Crystal record: Ag2CoMnO4 (I-4m2)

This crystal was built from Li2CoMnO4 (I-4m2) by replacing Li by Ag.

PBEsol: plane-wave DFT (VASP), gave the structure
PBE+U: plane-wave DFT (GPAW; U = 3.3 eV on Co 3d, U = 3.9 eV on Mn 3d), at the PBEsol geometry
PET-OMat-S: machine-learned potential, relaxed for itself
LAK: meta-GGA DFT (VASP), at the PBEsol geometry

Computing times, on virtual CPUs of a shared server
Method | k-points | One run
PBEsol (VASP) | 12×12×12 | not given
PBE+U (GPAW) | 12×12×12 | 11 min on 8 CPUs
LAK (VASP) | 12×12×12 | not given
PET-OMat-S | n/a | under 1 s on 1 CPU
One run is the wall time to compute the 8-atom cell from scratch, at fixed geometry with those k-points, plus any analysis of its bands, orbitals and charges, which differs between methods.

A machine-learned potential finds that this structure, once disturbed, distorts and gains at least 25 meV per atom. The density of states is a broadened average over interpolated bands, and can be 20% or more from the value at the Fermi level itself. PBEsol often misses the gap of magnetic compounds like this one. The formation energy's elemental references include antiferromagnetic fcc Mn. The spins were started parallel, and another order may lie lower.

The crystal is tetragonal, I-4m2 (No. 119), with a = 4.364 Å, c = 9.258 Å. Its sites are Ag 2d (1/2, 0, 1/4), 2b (0, 0, 1/2); O 4f (0, 1/2, 0.049), 4e (0, 0, 0.204); Mn 2a (0, 0, 0); Co 2c (0, 1/2, 1/4).

Property | Method and value
Formation energy (eV/atom) | PBEsol gives −0.624
Spin moment per atom (μB) | PBEsol gives 0.72, PBE+U gives 0.96, LAK gives 0.95
Volume per atom (Å³) | PBEsol gives 11.02, PET-OMat-S gives 11.83
Bulk modulus (GPa) | PET-OMat-S gives 130
Density of states at E_F (states/eV per atom) | PBEsol gives 0.72, PBE+U gives 0.47, LAK gives 0.43

It has no band gap in PBEsol, and the states at the Fermi level are mainly Co d.

At 0 K, PET-OMat-S finds it unstable, with imaginary vibration in a supercell of 64 atoms (down to 245i cm⁻¹).